Relaxed structures: FeRu

Biaxial strain was applied to FeRu in the (001) plane. Positive strain is tensile. The atoms and the rest of the lattice relaxed, so that the only stress is the imposed one.

FeRu (Pm-3m), -1% biaxial strain in the (001) plane, spin-polarized, relaxed in PBEsol (GPAW):
{"group": "P4/mmm", "cell": {"a": 2.892, "c": 2.983}, "sites": [["Fe", "1a", 0, 0, 0], ["Ru", "1d", 0.5, 0.5, 0.5]]}

FeRu (Pm-3m), +1% biaxial strain in the (001) plane, spin-polarized, relaxed in PBEsol (GPAW):
{"group": "P4/mmm", "cell": {"a": 2.951, "c": 2.864}, "sites": [["Fe", "1a", 0, 0, 0], ["Ru", "1d", 0.5, 0.5, 0.5]]}

FeRu (Pm-3m), +2% biaxial strain in the (001) plane, spin-polarized, relaxed in PBEsol (GPAW):
{"group": "P4/mmm", "cell": {"a": 2.98, "c": 2.819}, "sites": [["Fe", "1a", 0, 0, 0], ["Ru", "1d", 0.5, 0.5, 0.5]]}

FeRu (Pm-3m), +2% biaxial strain in the (001) plane, other dimensions held, spin-polarized, relaxed in PBEsol (GPAW):
{"group": "P4/mmm", "cell": {"a": 2.98, "c": 2.921}, "sites": [["Fe", "1a", 0, 0, 0], ["Ru", "1d", 0.5, 0.5, 0.5]]}
